Pb2AsNbO6 (Pmm2)

This crystal was derived from Pb2SbTaO6 (Pmm2; itself made from PbTiO3 by substitution) by replacing Sb by As, then replacing Ta by Nb.

Method
We optimised the atoms and lattice with plane-wave PBEsol in VASP, keeping the symmetry. We then ran the hybrid HSE06 (VASP) on the result. For comparison we relaxed it with the machine-learned potential SevenNet-0.

Computing times, on virtual CPUs of a shared server
Method | k-points | One run
PBEsol (VASP) | 8×4×7 | 3 min on 2 CPUs
LAK (VASP) | 8×4×7 | 3.9 min on 4 CPUs
HSE06 (VASP) | 4×2×4 | 5 min on 16 CPUs
SevenNet-0 | n/a | under 1 s on 1 CPU
One run is the wall time to compute the 10-atom cell from scratch, at fixed geometry with those k-points, plus any analysis of its bands, orbitals and charges, which differs between methods.

A machine-learned potential finds that this structure, once disturbed, distorts and gains at least 59 meV per atom. Spin-orbit coupling is left out of the properties listed below, though the crystal holds Pb.

Properties
Band gap (eV): PBEsol gives 0.00, HSE06 gives 0.40
Formation energy (eV/atom): PBEsol gives −1.707
Volume per atom (Å³): PBEsol gives 14.41, SevenNet-0 gives 16.25

It has no band gap in PBEsol.

Stability
At 0 K, SevenNet-0 finds it unstable, with imaginary vibration at the zone centre (down to 388i cm⁻¹).

Structure
The crystal is orthorhombic (Pmm2). Its primitive cell in extended XYZ format, in Å:
10
Lattice="4.0259 0 0 0 8.1158 0 0 0 4.4105" pbc="T T T"
O 2.013 6.23 2.32
O 0 0 2.189
O 2.013 0 0.019
O 2.013 1.885 2.32
O 0 4.058 2.208
O 2.013 4.058 0.102
As 2.013 4.058 1.872
Nb 2.013 0 1.829
Pb 0 5.908 3.758
Pb 0 2.208 3.758

Nb has 5 O at 1.81 to 2.04 Å; As has 5 O at 1.77 to 2.22 Å; Pb has 3 O at 2.41 to 2.49 Å.